Crystal record: PdSnF6 (P-31c)

The starting structure is a calculated one from the Alexandria database (agm005746469).

Method
r2SCAN: meta-GGA DFT (our DFT code), gave the structure
PBEsol: plane-wave DFT (our DFT code), relaxed for itself
SevenNet-0: machine-learned potential, relaxed for itself

Computing times, on virtual CPUs of a shared AMD EPYC server
Method | k-points | One run
r2SCAN (our DFT code) | 7×7×3 | 32 s on 1 CPU
r2SCAN (VASP) | 7×7×3 | not given
PBEsol (our DFT code) | 7×7×3 | 25 s on 1 CPU
r2SCAN+SOC (our DFT code) | 7×7×3 | 80 s on 6 CPUs
SevenNet-0 | n/a | under 1 s on 1 CPU
PBEsol+DMFT (w2dynamics) | 8×8×4 | not given
One run is the wall time to compute the 16-atom cell from scratch, at fixed geometry with those k-points, plus any analysis of its bands, orbitals and charges, which differs between methods. DMFT's k-points and times are for primitive cells, which can have fewer atoms, and one run covers its bands and all the iterations of its loop.

The density of states is a broadened average over interpolated bands, and can be 20% or more from the value at the Fermi level itself. A review of the runs doubts the density of states, as the average over energy may be far from the value at the Fermi level itself, and can even change the other way.

Structure
The crystal is trigonal, P-31c (No. 163), with a = 5.094 Å, c = 9.901 Å. Its sites are F 12i (0.0097, 0.3209, 0.117); Pd 2c (1/3, 2/3, 1/4); Sn 2b (0, 0, 0).

Properties
Property | r2SCAN | PBEsol | SevenNet-0
Formation energy (eV/atom) | −2.075 | −1.849 | −1.913
Density of states within 0.4 eV of E_F (states/eV per atom) | 0.63 | 0.60 | n/a

The hybrid HSE06 in our DFT code has no result, as its electronic state failed the program's own checks. The hybrid HSE06 in the program VASP has no result, as it failed a test of convergence.

Stability
At 0 K, PBEsol finds it unstable against strain.